Relaxed structures: HfTiAu8Zn6

A uniaxial stress strained HfTiAu8Zn6 along [100]. Positive strain is tensile. Indices refer to the conventional cell of the ordered crystal (Cmmm). The atoms and the rest of the lattice relaxed, so that the only stress is the imposed one.

HfTiAu8Zn6 (Cmmm), -1.2% uniaxial strain along [100], relaxed in r2SCAN (VASP):
{"group": "Cmmm", "cell": {"a": 6.704, "b": 13.401, "c": 5.799}, "sites": [["Au", "16r", 0.231, 0.3719, 0.2516], ["Hf", "2a", 0, 0, 0], ["Ti", "2d", 0, 0, 0.5], ["Zn", "2b", 0, 0.5, 0], ["Zn", "2c", 0, 0.5, 0.5], ["Zn", "4i", 0, 0.2376, 0], ["Zn", "4j", 0, 0.2339, 0.5]]}

HfTiAu8Zn6 (Cmmm), -1.2% uniaxial strain along [100], relaxed in PBEsol (VASP):
{"group": "Cmmm", "cell": {"a": 6.664, "b": 13.247, "c": 5.767}, "sites": [["Au", "16r", 0.2301, 0.3719, 0.2516], ["Hf", "2a", 0, 0, 0], ["Ti", "2d", 0, 0, 0.5], ["Zn", "2b", 0, 0.5, 0], ["Zn", "2c", 0, 0.5, 0.5], ["Zn", "4i", 0, 0.2371, 0], ["Zn", "4j", 0, 0.2339, 0.5]]}

HfTiAu8Zn6 (Cmmm), +1.2% uniaxial strain along [100], relaxed in r2SCAN (VASP):
{"group": "Cmmm", "cell": {"a": 6.867, "b": 13.116, "c": 5.795}, "sites": [["Au", "16r", 0.2303, 0.3725, 0.2516], ["Hf", "2a", 0, 0, 0], ["Ti", "2d", 0, 0, 0.5], ["Zn", "2b", 0, 0.5, 0], ["Zn", "2c", 0, 0.5, 0.5], ["Zn", "4i", 0, 0.2374, 0], ["Zn", "4j", 0, 0.2331, 0.5]]}

HfTiAu8Zn6 (Cmmm), +1.2% uniaxial strain along [100], relaxed in PBEsol (VASP):
{"group": "Cmmm", "cell": {"a": 6.826, "b": 12.972, "c": 5.759}, "sites": [["Au", "16r", 0.2295, 0.3723, 0.2516], ["Hf", "2a", 0, 0, 0], ["Ti", "2d", 0, 0, 0.5], ["Zn", "2b", 0, 0.5, 0], ["Zn", "2c", 0, 0.5, 0.5], ["Zn", "4i", 0, 0.2368, 0], ["Zn", "4j", 0, 0.233, 0.5]]}

HfTiAu8Zn6 (Cmmm), +2.4% uniaxial strain along [100], relaxed in r2SCAN (VASP):
{"group": "Cmmm", "cell": {"a": 6.948, "b": 12.985, "c": 5.792}, "sites": [["Au", "16r", 0.2305, 0.3727, 0.2516], ["Hf", "2a", 0, 0, 0], ["Ti", "2d", 0, 0, 0.5], ["Zn", "2b", 0, 0.5, 0], ["Zn", "2c", 0, 0.5, 0.5], ["Zn", "4i", 0, 0.2377, 0], ["Zn", "4j", 0, 0.233, 0.5]]}

HfTiAu8Zn6 (Cmmm), +2.4% uniaxial strain along [100], relaxed in PBEsol (VASP):
{"group": "Cmmm", "cell": {"a": 6.907, "b": 12.832, "c": 5.759}, "sites": [["Au", "16r", 0.2298, 0.3726, 0.2517], ["Hf", "2a", 0, 0, 0], ["Ti", "2d", 0, 0, 0.5], ["Zn", "2b", 0, 0.5, 0], ["Zn", "2c", 0, 0.5, 0.5], ["Zn", "4i", 0, 0.2372, 0], ["Zn", "4j", 0, 0.2329, 0.5]]}

HfTiAu8Zn6 (Cmmm), +2.4% uniaxial strain along [100], other dimensions held, relaxed in r2SCAN (VASP):
{"group": "Cmmm", "cell": {"a": 6.948, "b": 13.235, "c": 5.802}, "sites": [["Au", "16r", 0.2313, 0.373, 0.2515], ["Hf", "2a", 0, 0, 0], ["Ti", "2d", 0, 0, 0.5], ["Zn", "2b", 0, 0.5, 0], ["Zn", "2c", 0, 0.5, 0.5], ["Zn", "4i", 0, 0.2376, 0], ["Zn", "4j", 0, 0.2336, 0.5]]}

HfTiAu8Zn6 (Cmmm), +2.4% uniaxial strain along [100], other dimensions held, relaxed in PBEsol (VASP):
{"group": "Cmmm", "cell": {"a": 6.907, "b": 13.1, "c": 5.764}, "sites": [["Au", "16r", 0.2304, 0.3727, 0.2515], ["Hf", "2a", 0, 0, 0], ["Ti", "2d", 0, 0, 0.5], ["Zn", "2b", 0, 0.5, 0], ["Zn", "2c", 0, 0.5, 0.5], ["Zn", "4i", 0, 0.2373, 0], ["Zn", "4j", 0, 0.2333, 0.5]]}
